Relaxed structures: TiSnSe4

Biaxial strain was applied to TiSnSe4 in the (0001) plane. Positive strain is tensile. The atoms and the rest of the lattice relaxed, so that the only stress is the imposed one.

TiSnSe4 (P-3m1), +0.5% biaxial strain in the (0001) plane, relaxed in PBE+D3(BJ) (GPAW):
{"group": "P-3m1", "cell": {"a": 3.698, "c": 11.772}, "sites": [["Se", "2d", "1/3", "2/3", 0.361], ["Se", "2d", "1/3", "2/3", 0.8755], ["Sn", "1b", 0, 0, 0.5], ["Ti", "1a", 0, 0, 0]]}

TiSnSe4 (P-3m1), +0.5% biaxial strain in the (0001) plane, relaxed in LDA (CP2K):
{"group": "P-3m1", "cell": {"a": 3.669, "c": 11.657}, "sites": [["Se", "2d", "1/3", "2/3", 0.3618], ["Se", "2d", "1/3", "2/3", 0.8761], ["Sn", "1b", 0, 0, 0.5], ["Ti", "1a", 0, 0, 0]]}

TiSnSe4 (P-3m1), +1% biaxial strain in the (0001) plane, relaxed in PBE+D3(BJ) (GPAW):
{"group": "P-3m1", "cell": {"a": 3.717, "c": 11.722}, "sites": [["Se", "2d", "1/3", "2/3", 0.361], ["Se", "2d", "1/3", "2/3", 0.8757], ["Sn", "1b", 0, 0, 0.5], ["Ti", "1a", 0, 0, 0]]}

TiSnSe4 (P-3m1), +1% biaxial strain in the (0001) plane, relaxed in LDA (CP2K):
{"group": "P-3m1", "cell": {"a": 3.687, "c": 11.603}, "sites": [["Se", "2d", "1/3", "2/3", 0.3617], ["Se", "2d", "1/3", "2/3", 0.8763], ["Sn", "1b", 0, 0, 0.5], ["Ti", "1a", 0, 0, 0]]}

TiSnSe4 (P-3m1), +1.5% biaxial strain in the (0001) plane, relaxed in PBE+D3(BJ) (GPAW):
{"group": "P-3m1", "cell": {"a": 3.735, "c": 11.674}, "sites": [["Se", "2d", "1/3", "2/3", 0.3609], ["Se", "2d", "1/3", "2/3", 0.8759], ["Sn", "1b", 0, 0, 0.5], ["Ti", "1a", 0, 0, 0]]}

TiSnSe4 (P-3m1), +1.5% biaxial strain in the (0001) plane, relaxed in LDA (CP2K):
{"group": "P-3m1", "cell": {"a": 3.705, "c": 11.551}, "sites": [["Se", "2d", "1/3", "2/3", 0.3615], ["Se", "2d", "1/3", "2/3", 0.8764], ["Sn", "1b", 0, 0, 0.5], ["Ti", "1a", 0, 0, 0]]}

TiSnSe4 (P-3m1), +1.5% biaxial strain in the (0001) plane, other dimensions held, relaxed in PBE+D3(BJ) (GPAW):
{"group": "P-3m1", "cell": {"a": 3.735, "c": 11.822}, "sites": [["Se", "2d", "1/3", "2/3", 0.3624], ["Se", "2d", "1/3", "2/3", 0.8772], ["Sn", "1b", 0, 0, 0.5], ["Ti", "1a", 0, 0, 0]]}

TiSnSe4 (P-3m1), +1.5% biaxial strain in the (0001) plane, other dimensions held, relaxed in LDA (CP2K):
{"group": "P-3m1", "cell": {"a": 3.705, "c": 11.712}, "sites": [["Se", "2d", "1/3", "2/3", 0.3632], ["Se", "2d", "1/3", "2/3", 0.8779], ["Sn", "1b", 0, 0, 0.5], ["Ti", "1a", 0, 0, 0]]}
